Trigonal CdMg3SeTe3 from first principles

CdMg3SeTe3 was modelled from HgZn3SeTe3 (P3m1; itself made from ZnTe by substitution) by replacing Zn by Mg, then replacing Hg by Cd.

The geometry is from HSE06 (our DFT code, 420 eV cutoff) under symmetry constraints. Values from r2SCAN (our DFT code) and the machine-learned potential PET-MAD-S 1.6 follow a separate relaxation.

Computing times, on virtual CPUs of a shared AMD EPYC server
Method | k-points | One run
HSE06 (our DFT code) | 5×5×2 | 85 s on 2 CPUs
r2SCAN (our DFT code) | 6×6×2 | 45 s on 1 CPU
GLLB-SC (GPAW) | 6×6×2 | not given
DSH (our DFT code) | 4×4×1 | 64 s on 1 CPU
PET-MAD-S 1.6 | n/a | under 1 s on 1 CPU
One run is the wall time to compute the 8-atom cell from scratch, at fixed geometry with those k-points, plus any analysis of its bands, orbitals and charges, which differs between methods. One run of DSH (our DFT code) leaves out the run for its permittivity. Semilocal runs correct the energies, forces and stresses of HSE06 (our DFT code) for a coarse k-mesh, and a single run's time leaves them out.

Spin-orbit coupling is left out of the properties listed below, though the crystal holds Te.

The crystal is trigonal (P3m1). Its primitive cell in POSCAR format:
CdMg3SeTe3
1.0
4.5096 0 0
-2.2548 3.9054 0
0 0 14.6365
Mg Se Te Cd
3 1 3 1
Direct
0.3333 0.6667 0.9853
0.6667 0.3333 0.2422
0.6667 0.3333 0.7653
0.6667 0.3333 0.9412
0.3333 0.6667 0.1769
0.6667 0.3333 0.434
0.3333 0.6667 0.6996
0.3333 0.6667 0.5056

Cd has 4 Te at 2.81 to 2.84 Å.

Property | Method and value
Band gap (eV) | HSE06 gives 2.19, r2SCAN gives 1.92
Formation energy (eV/atom) | HSE06 gives −1.004, r2SCAN gives −1.017, PET-MAD-S 1.6 gives −1.035
Volume per atom (Å³) | HSE06 gives 32.22, r2SCAN gives 32.21, PET-MAD-S 1.6 gives 32.16
Bulk modulus (GPa) | PET-MAD-S 1.6 gives 38
Harmonic-mean electron mass (m_e) | r2SCAN gives 0.182
Harmonic-mean hole mass (m_e) | r2SCAN gives 0.41

In HSE06 the gap is direct. AK13 in the program VASP disagrees on the harmonic-mean electron mass, giving 0.332 m_e. LDA in the program Quantum ESPRESSO disagrees on the band gap, giving 1.14 eV.

At 0 K, HSE06 finds no imaginary vibration at the zone centre.